Relaxed structures: Ag2GeTe3

Films of Ag2GeTe3 with (110) faces were cut to different thicknesses. Each has the bulk's composition, and bare surfaces. Indices refer to the conventional cell of the ordered crystal (Cmc21). The in-plane lattice was held at the bulk's, and all atoms relaxed.

The (110) surface of Ag2GeTe3 (Cmc21), 6.6 Å film, relaxed in HSE06:
12
Lattice="7.7293 0 0 0 7.307 0 0 0 17.4786" pbc="T T F"
Te 5.408 6.07 6.236
Te 2.784 2.699 6.355
Ge 4.886 3.792 7.122
Ag 3.228 0.12 7.233
Te 6.523 2.662 8.666
Ag 6.132 7.191 8.696
Ag 1.582 3.537 8.782
Te 1.19 6.315 8.812
Ag 4.485 3.774 10.245
Ge 2.828 0.139 10.357
Te 4.93 6.352 11.123
Te 2.306 2.416 11.243

The (110) surface of Ag2GeTe3 (Cmc21), 6.6 Å film, relaxed in PBEsol:
12
Lattice="7.6121 0 0 0 7.243 0 0 0 17.4786" pbc="T T F"
Te 5.273 6.041 6.192
Te 2.738 2.612 6.544
Ge 4.819 3.811 7.273
Ag 3.348 0.155 7.555
Ag 6.069 7.13 8.592
Te 6.507 2.587 8.743
Te 1.09 6.209 8.736
Ag 1.527 3.508 8.887
Ag 4.249 3.777 9.924
Ge 2.778 0.189 10.206
Te 4.859 6.233 10.935
Te 2.324 2.42 11.287

The (110) surface of Ag2GeTe3 (Cmc21), 6.6 Å film, relaxed in r2SCAN:
12
Lattice="7.7046 0 0 0 7.3199 0 0 0 17.4786" pbc="T T F"
Te 5.334 6.087 6.181
Te 2.796 2.651 6.465
Ge 4.881 3.833 7.185
Ag 3.349 0.152 7.531
Ag 6.109 7.208 8.622
Te 6.567 2.641 8.658
Te 1.123 6.301 8.821
Ag 1.58 3.549 8.857
Ag 4.34 3.812 9.948
Ge 2.809 0.173 10.294
Te 4.894 6.311 11.013
Te 2.355 2.427 11.297

The (110) surface of Ag2GeTe3 (Cmc21), 13.2 Å film, relaxed in HSE06:
24
Lattice="7.7293 0 0 0 7.307 0 0 0 24.0752" pbc="T T F"
Te 5.412 6.114 6.123
Te 2.762 2.744 6.323
Ge 4.867 3.857 7.029
Ag 3.265 0.166 7.188
Te 6.478 2.677 8.554
Ag 1.396 3.689 8.604
Ag 6.174 7.195 8.564
Te 1.248 6.456 8.817
Ag 5.153 3.571 10.876
Te 2.532 2.479 10.96
Te 4.981 6.356 10.955
Ge 2.516 7.07 10.955
Te 6.59 2.702 13.12
Ge 1.326 3.416 13.12
Te 1.31 6.132 13.115
Ag 6.417 7.224 13.199
Te 2.594 2.803 15.259
Ag 2.445 0.036 15.471
Ag 5.396 3.541 15.511
Te 5.092 6.331 15.521
Ag 0.577 3.819 16.888
Ge 6.704 0.203 17.046
Te 1.08 6.398 17.752
Te 6.159 2.461 17.952

The (110) surface of Ag2GeTe3 (Cmc21), 13.2 Å film, relaxed in PBEsol:
24
Lattice="7.6121 0 0 0 7.243 0 0 0 24.0752" pbc="T T F"
Te 5.315 6.076 6.244
Te 2.692 2.668 6.487
Ge 4.785 3.821 7.203
Ag 3.287 0.185 7.407
Ag 6.068 7.137 8.634
Te 6.447 2.613 8.673
Ag 1.386 3.675 8.7
Te 1.178 6.385 8.814
Te 2.54 2.496 10.927
Ag 5.089 3.554 10.879
Te 4.941 6.283 10.98
Ge 2.459 7.021 10.961
Te 6.455 2.661 13.095
Ge 1.324 3.4 13.114
Te 1.243 6.118 13.148
Ag 6.306 7.176 13.196
Te 2.605 2.763 15.261
Ag 2.398 0.054 15.375
Ag 5.328 3.516 15.441
Te 4.949 6.234 15.402
Ag 0.496 3.807 16.668
Ge 6.611 0.2 16.873
Te 1.091 6.289 17.588
Te 6.081 2.454 17.831

The (110) surface of Ag2GeTe3 (Cmc21), 13.2 Å film, relaxed in r2SCAN:
24
Lattice="7.7046 0 0 0 7.3199 0 0 0 24.0752" pbc="T T F"
Te 5.392 6.125 6.146
Te 2.752 2.724 6.381
Ge 4.857 3.862 7.064
Ag 3.315 0.184 7.308
Te 6.487 2.668 8.573
Ag 1.405 3.711 8.644
Ag 6.117 7.215 8.583
Te 1.215 6.465 8.812
Te 2.55 2.495 10.945
Ag 5.155 3.579 10.868
Te 4.966 6.352 10.967
Ge 2.492 7.086 10.955
Te 6.568 2.692 13.108
Ge 1.337 3.426 13.12
Te 1.279 6.155 13.13
Ag 6.379 7.239 13.207
Te 2.615 2.805 15.263
Ag 2.424 0.051 15.431
Ag 5.417 3.555 15.492
Te 5.047 6.328 15.503
Ag 0.514 3.844 16.767
Ge 6.677 0.202 17.011
Te 1.077 6.384 17.695
Te 6.142 2.465 17.929

The (110) surface of Ag2GeTe3 (Cmc21), 19.8 Å film, relaxed in HSE06:
36
Lattice="7.7293 0 0 0 7.307 0 0 0 30.6719" pbc="T T F"
Te 5.418 6.133 6.079
Te 2.756 2.77 6.262
Ge 4.861 3.876 6.977
Ag 3.265 0.191 7.117
Te 6.472 2.69 8.497
Ag 1.389 3.705 8.548
Ag 6.171 7.204 8.528
Te 1.253 6.475 8.746
Ag 5.142 3.592 10.81
Te 2.521 2.496 10.903
Te 4.987 6.377 10.926
Ge 2.523 7.086 10.883
Te 1.291 6.148 13.027
Te 6.575 2.737 13.062
Ge 1.308 3.44 13.06
Ag 6.427 7.267 13.176
Te 2.568 2.747 15.176
Ag 5.235 3.628 15.345
Ag 2.463 7.282 15.327
Te 5.13 6.4 15.496
Ag 1.272 3.613 17.496
Te 6.408 2.494 17.645
Te 1.123 6.39 17.61
Ge 6.391 7.094 17.612
Te 2.712 2.724 19.746
Ge 5.176 3.432 19.789
Te 5.177 6.15 19.769
Ag 2.557 7.245 19.862
Te 6.446 2.821 21.926
Ag 6.31 0.052 22.123
Ag 1.528 3.55 22.143
Te 1.226 6.344 22.175
Ag 4.434 3.844 23.555
Ge 2.837 0.222 23.694
Te 4.943 6.423 24.41
Te 2.28 2.479 24.593

The (110) surface of Ag2GeTe3 (Cmc21), 19.8 Å film, relaxed in PBEsol:
36
Lattice="7.6121 0 0 0 7.243 0 0 0 30.6719" pbc="T T F"
Te 5.309 6.087 6.258
Te 2.677 2.683 6.49
Ge 4.767 3.834 7.216
Ag 3.279 0.203 7.406
Ag 6.058 7.145 8.65
Te 6.436 2.62 8.675
Ag 1.373 3.688 8.707
Te 1.172 6.398 8.814
Te 2.514 2.512 10.941
Ag 5.065 3.559 10.865
Te 4.934 6.289 10.995
Ge 2.46 7.036 10.954
Te 6.415 2.707 13.103
Ge 1.279 3.431 13.114
Te 1.229 6.142 13.133
Ag 6.322 7.226 13.173
Te 2.536 2.707 15.244
Ag 5.124 3.603 15.345
Ag 2.457 7.224 15.327
Te 5.046 6.328 15.428
Te 6.352 2.521 17.539
Ag 1.26 3.605 17.499
Te 1.167 6.329 17.568
Ge 6.302 7.052 17.558
Te 2.648 2.668 19.677
Ge 5.122 3.415 19.718
Te 5.068 6.133 19.731
Ag 2.517 7.18 19.807
Te 6.41 2.777 21.858
Ag 6.209 0.067 21.965
Ag 1.524 3.524 22.022
Te 1.146 6.242 21.997
Ag 4.302 3.824 23.266
Ge 2.814 0.213 23.456
Te 4.905 6.305 24.182
Te 2.273 2.466 24.414

The (110) surface of Ag2GeTe3 (Cmc21), 19.8 Å film, relaxed in r2SCAN:
36
Lattice="7.7046 0 0 0 7.3199 0 0 0 30.6719" pbc="T T F"
Te 5.389 6.141 6.112
Te 2.74 2.743 6.336
Ge 4.847 3.876 7.024
Ag 3.309 0.203 7.259
Te 6.476 2.68 8.531
Ag 1.392 3.724 8.602
Ag 6.11 7.224 8.553
Te 1.215 6.479 8.766
Ag 5.135 3.595 10.814
Te 2.531 2.513 10.907
Te 4.971 6.371 10.944
Ge 2.499 7.103 10.903
Te 6.538 2.738 13.07
Ge 1.304 3.457 13.074
Te 1.267 6.177 13.068
Ag 6.4 7.291 13.167
Te 2.562 2.745 15.199
Ag 5.206 3.64 15.34
Ag 2.468 7.3 15.332
Te 5.112 6.405 15.473
Ag 1.274 3.631 17.505
Te 6.406 2.517 17.604
Te 1.136 6.398 17.602
Ge 6.37 7.117 17.598
Te 2.703 2.711 19.727
Ge 5.175 3.443 19.768
Te 5.143 6.173 19.765
Ag 2.539 7.255 19.858
Te 6.459 2.819 21.906
Ag 6.281 0.064 22.07
Ag 1.564 3.564 22.119
Te 1.198 6.34 22.141
Ag 4.365 3.863 23.413
Ge 2.827 0.216 23.648
Te 4.934 6.403 24.336
Te 2.285 2.481 24.56
